Relaxed structures: TiHf

The crystal structure of TiHf was changed from Pmm2 to Cmmm or CuPt type. The composition was held, and the atoms and the lattice relaxed within each structure's symmetry.

TiHf (P4/mmm), relaxed in PBEsol (Quantum ESPRESSO):
{"group": "P4/mmm", "cell": {"a": 3.045, "c": 4.131}, "sites": [["Hf", "1a", 0, 0, 0], ["Ti", "1d", 0.5, 0.5, 0.5]]}
